Relaxed structures: CaPd2Ga3

In CaPd2Ga3, every Pd atom was replaced by Zn, Ag or Au. Each began in the structure of CaPd2Ga3, and the atoms and the lattice relaxed within its symmetry.

CaPd2Ga3 (P6/mmm), relaxed in BLYP (Quantum ESPRESSO):
{"group": "P6/mmm", "cell": {"a": 5.553, "c": 4.348}, "sites": [["Ca", "1a", 0, 0, 0], ["Ga", "3g", 0, 0.5, 0.5], ["Pd", "2c", "1/3", "2/3", 0]]}

CaPd2Ga3 (P6/mmm), relaxed in r2SCAN+SOC (our DFT code):
{"group": "P6/mmm", "cell": {"a": 5.387, "c": 4.219}, "sites": [["Ca", "1a", 0, 0, 0], ["Ga", "3g", 0, 0.5, 0.5], ["Pd", "2c", "1/3", "2/3", 0]]}

CaPd2Ga3 (P6/mmm), relaxed in TM (VASP):
{"group": "P6/mmm", "cell": {"a": 5.336, "c": 4.214}, "sites": [["Ca", "1a", 0, 0, 0], ["Ga", "3g", 0, 0.5, 0.5], ["Pd", "2c", "1/3", "2/3", 0]]}

CaPd2Ga3 (P6/mmm), relaxed in HSE12+SOC (our DFT code):
{"group": "P6/mmm", "cell": {"a": 5.429, "c": 4.199}, "sites": [["Ca", "1a", 0, 0, 0], ["Ga", "3g", 0, 0.5, 0.5], ["Pd", "2c", "1/3", "2/3", 0]]}

CaZn2Ga3 (P6/mmm), relaxed in r2SCAN+SOC (our DFT code):
{"group": "P6/mmm", "cell": {"a": 5.602, "c": 4.111}, "sites": [["Ca", "1a", 0, 0, 0], ["Ga", "3g", 0, 0.5, 0.5], ["Zn", "2c", "1/3", "2/3", 0]]}

CaZn2Ga3 (P6/mmm), relaxed in TM (VASP):
{"group": "P6/mmm", "cell": {"a": 5.524, "c": 4.1}, "sites": [["Ca", "1a", 0, 0, 0], ["Ga", "3g", 0, 0.5, 0.5], ["Zn", "2c", "1/3", "2/3", 0]]}

CaZn2Ga3 (P6/mmm), relaxed in HSE06 (our DFT code):
{"group": "P6/mmm", "cell": {"a": 5.632, "c": 4.231}, "sites": [["Ca", "1a", 0, 0, 0], ["Ga", "3g", 0, 0.5, 0.5], ["Zn", "2c", "1/3", "2/3", 0]]}

CaZn2Ga3 (P6/mmm), relaxed in HSE12+SOC (our DFT code):
{"group": "P6/mmm", "cell": {"a": 5.626, "c": 4.226}, "sites": [["Ca", "1a", 0, 0, 0], ["Ga", "3g", 0, 0.5, 0.5], ["Zn", "2c", "1/3", "2/3", 0]]}

CaAg2Ga3 (P6/mmm), unstable to distortion according to a learned potential, relaxed in r2SCAN+SOC (our DFT code):
{"group": "P6/mmm", "cell": {"a": 5.478, "c": 4.416}, "sites": [["Ag", "2c", "1/3", "2/3", 0], ["Ca", "1a", 0, 0, 0], ["Ga", "3g", 0, 0.5, 0.5]]}

CaAg2Ga3 (P6/mmm), unstable to distortion according to a learned potential, relaxed in TM (VASP):
{"group": "P6/mmm", "cell": {"a": 5.428, "c": 4.398}, "sites": [["Ag", "2c", "1/3", "2/3", 0], ["Ca", "1a", 0, 0, 0], ["Ga", "3g", 0, 0.5, 0.5]]}

CaAg2Ga3 (P6/mmm), unstable to distortion according to a learned potential, relaxed in HSE06 (our DFT code):
{"group": "P6/mmm", "cell": {"a": 5.519, "c": 4.465}, "sites": [["Ag", "2c", "1/3", "2/3", 0], ["Ca", "1a", 0, 0, 0], ["Ga", "3g", 0, 0.5, 0.5]]}

CaAg2Ga3 (P6/mmm), unstable to distortion according to a learned potential, relaxed in HSE12+SOC (our DFT code):
{"group": "P6/mmm", "cell": {"a": 5.508, "c": 4.46}, "sites": [["Ag", "2c", "1/3", "2/3", 0], ["Ca", "1a", 0, 0, 0], ["Ga", "3g", 0, 0.5, 0.5]]}

CaAu2Ga3 (P6/mmm), unstable to distortion according to a learned potential, relaxed in PBEsol (our DFT code):
{"group": "P6/mmm", "cell": {"a": 5.46, "c": 4.37}, "sites": [["Au", "2c", "1/3", "2/3", 0], ["Ca", "1a", 0, 0, 0], ["Ga", "3g", 0, 0.5, 0.5]]}

CaAu2Ga3 (P6/mmm), unstable to distortion according to a learned potential, relaxed in BLYP (Quantum ESPRESSO):
{"group": "P6/mmm", "cell": {"a": 5.712, "c": 4.595}, "sites": [["Au", "2c", "1/3", "2/3", 0], ["Ca", "1a", 0, 0, 0], ["Ga", "3g", 0, 0.5, 0.5]]}

CaAu2Ga3 (P6/mmm), unstable to distortion according to a learned potential, relaxed in r2SCAN+SOC (our DFT code):
{"group": "P6/mmm", "cell": {"a": 5.488, "c": 4.366}, "sites": [["Au", "2c", "1/3", "2/3", 0], ["Ca", "1a", 0, 0, 0], ["Ga", "3g", 0, 0.5, 0.5]]}

CaAu2Ga3 (P6/mmm), unstable to distortion according to a learned potential, relaxed in TM (VASP):
{"group": "P6/mmm", "cell": {"a": 5.438, "c": 4.377}, "sites": [["Au", "2c", "1/3", "2/3", 0], ["Ca", "1a", 0, 0, 0], ["Ga", "3g", 0, 0.5, 0.5]]}

CaAu2Ga3 (P6/mmm), unstable to distortion according to a learned potential, relaxed in HSE06 (our DFT code):
{"group": "P6/mmm", "cell": {"a": 5.516, "c": 4.395}, "sites": [["Au", "2c", "1/3", "2/3", 0], ["Ca", "1a", 0, 0, 0], ["Ga", "3g", 0, 0.5, 0.5]]}

CaAu2Ga3 (P6/mmm), unstable to distortion according to a learned potential, relaxed in HSE12+SOC (our DFT code):
{"group": "P6/mmm", "cell": {"a": 5.5, "c": 4.372}, "sites": [["Au", "2c", "1/3", "2/3", 0], ["Ca", "1a", 0, 0, 0], ["Ga", "3g", 0, 0.5, 0.5]]}

CaAg2Ga3 (P6/mmm), held on the lattice of CaPd2Ga3, relaxed in r2SCAN (our DFT code):
{"group": "P6/mmm", "cell": {"a": 5.387, "c": 4.22}, "sites": [["Ag", "2c", "1/3", "2/3", 0], ["Ca", "1a", 0, 0, 0], ["Ga", "3g", 0, 0.5, 0.5]]}

CaAg2Ga3 (P6/mmm), held on the lattice of CaPd2Ga3, relaxed in PBEsol (our DFT code):
{"group": "P6/mmm", "cell": {"a": 5.361, "c": 4.192}, "sites": [["Ag", "2c", "1/3", "2/3", 0], ["Ca", "1a", 0, 0, 0], ["Ga", "3g", 0, 0.5, 0.5]]}

CaAg2Ga3 (P6/mmm), held on the lattice of CaPd2Ga3, relaxed in r2SCAN+SOC (our DFT code):
{"group": "P6/mmm", "cell": {"a": 5.387, "c": 4.219}, "sites": [["Ag", "2c", "1/3", "2/3", 0], ["Ca", "1a", 0, 0, 0], ["Ga", "3g", 0, 0.5, 0.5]]}

CaAg2Ga3 (P6/mmm), held on the lattice of CaPd2Ga3, relaxed in TM (VASP):
{"group": "P6/mmm", "cell": {"a": 5.336, "c": 4.214}, "sites": [["Ag", "2c", "1/3", "2/3", 0], ["Ca", "1a", 0, 0, 0], ["Ga", "3g", 0, 0.5, 0.5]]}

CaAg2Ga3 (P6/mmm), held on the lattice of CaPd2Ga3, relaxed in HSE06 (our DFT code):
{"group": "P6/mmm", "cell": {"a": 5.435, "c": 4.205}, "sites": [["Ag", "2c", "1/3", "2/3", 0], ["Ca", "1a", 0, 0, 0], ["Ga", "3g", 0, 0.5, 0.5]]}

CaAg2Ga3 (P6/mmm), held on the lattice of CaPd2Ga3, relaxed in HSE12+SOC (our DFT code):
{"group": "P6/mmm", "cell": {"a": 5.429, "c": 4.199}, "sites": [["Ag", "2c", "1/3", "2/3", 0], ["Ca", "1a", 0, 0, 0], ["Ga", "3g", 0, 0.5, 0.5]]}
